Relaxed structures: TaNbC2

One point defect at a time was put into TaNbC2: Nb vacancy (site 1 of 2); H interstitial. The perfect cell has 32 atoms. Its lattice was held, and the atoms relaxed.

A neutral Nb vacancy (site 1 of 2) in TaNbC2 (P-1), 32-atom cell, relaxed in r2SCAN:
31
Lattice="-0.4822 -3.1626 5.4543 0.4822 -3.1626 -5.4543 10.3684 1.5813 0.0001" pbc="T T T"
Ta 9.4 -1.574 -3.731
C 2.877 -3.191 -3.427
Nb 6.679 -3.123 -3.049
C 0.249 -4.745 -2.718
C 0.258 -1.579 -2.727
C 7.937 -1.583 -2.047
Ta 1.531 -3.13 -1.718
C 5.337 -3.198 -1.321
Nb 9.239 -3.156 -1.014
Nb 9.164 -0.012 -1.043
C 2.66 -4.743 -0.684
C 2.628 -1.581 -0.655
Ta 6.463 -1.581 -0.385
Ta 6.609 -4.741 -0.341
C 0.004 -6.319 -0.003
C 0.008 -3.17 0.001
Ta 3.856 -3.163 0.339
Ta 3.857 0 0.342
C 7.71 -3.155 0.69
C 7.713 -0.007 0.69
Nb 1.103 -1.586 1.015
Nb 1.264 -4.743 1.074
C 5.079 -4.744 1.309
C 5.044 -1.581 1.341
Ta 8.862 -1.585 1.709
C 2.395 -3.131 2.027
Nb 6.16 -3.201 2.399
Nb 3.612 -1.581 3.055
C 7.466 -1.579 3.399
Ta 1.025 -3.194 3.734
C 4.855 -3.13 4.132

A neutral Nb vacancy (site 1 of 2) in TaNbC2 (P-1), 32-atom cell, relaxed in PBEsol:
31
Lattice="-0.4794 -3.1438 5.4206 0.4794 -3.1438 -5.4206 10.3057 1.5719 -0.0001" pbc="T T T"
Ta 9.346 -1.567 -3.713
C 2.867 -3.165 -3.401
Nb 6.649 -3.112 -3.035
C 0.249 -4.718 -2.703
C 0.256 -1.57 -2.711
C 7.891 -1.574 -2.034
Ta 1.508 -3.116 -1.705
C 5.293 -3.171 -1.323
Nb 9.166 -3.139 -1.012
Nb 9.108 -0.008 -1.03
C 2.644 -4.715 -0.679
C 2.621 -1.572 -0.657
Ta 6.429 -1.572 -0.377
Ta 6.553 -4.714 -0.337
C 0.005 -6.283 -0.002
C 0.008 -3.149 0.001
Ta 3.832 -3.144 0.338
Ta 3.833 0 0.34
C 7.662 -3.138 0.682
C 7.664 -0.005 0.683
Nb 1.115 -1.575 1.011
Nb 1.248 -4.716 1.057
C 5.042 -4.716 1.314
C 5.016 -1.572 1.339
Ta 8.821 -1.575 1.696
C 2.387 -3.12 2.019
Nb 6.141 -3.176 2.383
Nb 3.594 -1.572 3.041
C 7.42 -1.569 3.38
Ta 1.01 -3.171 3.714
C 4.814 -3.119 4.096

A neutral H interstitial in TaNbC2 (P-1), 32-atom cell, relaxed in r2SCAN:
33
Lattice="-0.4822 -3.1626 5.4543 0.4822 -3.1626 -5.4543 10.3684 1.5813 0.0001" pbc="T T T"
Ta 9.396 -1.603 -3.755
C 2.896 -3.155 -3.415
Nb 6.69 -3.183 -3.059
Nb 4.187 -1.655 -2.284
C 7.962 -1.582 -2.057
Ta 1.45 -3.17 -1.72
C 5.369 -3.171 -1.329
C 5.316 0.001 -1.337
Nb 9.169 -3.178 -1.052
Nb 9.221 0.017 -1.022
C 2.648 -4.739 -0.688
C 2.643 -1.572 -0.688
Ta 6.514 -4.739 -0.373
Ta 6.537 -1.578 -0.351
C 10.361 -1.589 -0.009
Ta 3.936 -3.109 0.242
Ta 3.855 0.011 0.338
C 7.721 -3.168 0.68
C 7.711 -0.006 0.678
Nb 1.07 -4.834 0.95
Nb 1.178 -1.551 0.995
C 5.055 -4.733 1.335
C 5.061 -1.579 1.326
H 2.785 -4.054 1.588
Ta 8.926 -1.59 1.702
C 2.395 -3.112 2.068
Nb 6.242 -3.17 2.385
C 10.122 -3.17 2.712
C -0.236 -1.591 2.712
Nb 3.663 -1.548 3.079
C 7.475 -1.592 3.393
Ta 0.94 -3.165 3.765
C 9.843 -1.596 5.433

A neutral H interstitial in TaNbC2 (P-1), 32-atom cell, relaxed in PBEsol:
33
Lattice="-0.4794 -3.1438 5.4206 0.4794 -3.1438 -5.4206 10.3057 1.5719 -0.0001" pbc="T T T"
Ta 9.342 -1.588 -3.732
C 2.877 -3.136 -3.393
Nb 6.664 -3.159 -3.043
Nb 4.153 -1.631 -2.274
C 7.912 -1.571 -2.044
Ta 1.44 -3.15 -1.707
C 5.329 -3.151 -1.33
C 5.283 0.003 -1.333
Nb 9.11 -3.153 -1.04
Nb 9.15 0.012 -1.018
C 2.632 -4.711 -0.683
C 2.628 -1.562 -0.683
Ta 6.475 -4.712 -0.365
Ta 6.492 -1.568 -0.347
C 10.296 -1.577 -0.01
Ta 3.903 -3.092 0.252
Ta 3.831 0.009 0.335
C 7.672 -3.148 0.676
C 7.664 -0.003 0.674
Nb 1.074 -4.792 0.951
Nb 1.176 -1.549 0.987
C 5.025 -4.705 1.333
C 5.032 -1.566 1.326
H 2.791 -4.072 1.556
Ta 8.871 -1.577 1.69
C 2.385 -3.106 2.047
Nb 6.208 -3.149 2.37
C 10.058 -3.15 2.697
C -0.235 -1.58 2.696
Nb 3.635 -1.544 3.058
C 7.43 -1.58 3.374
Ta 0.936 -3.148 3.739
C 9.786 -1.585 5.4
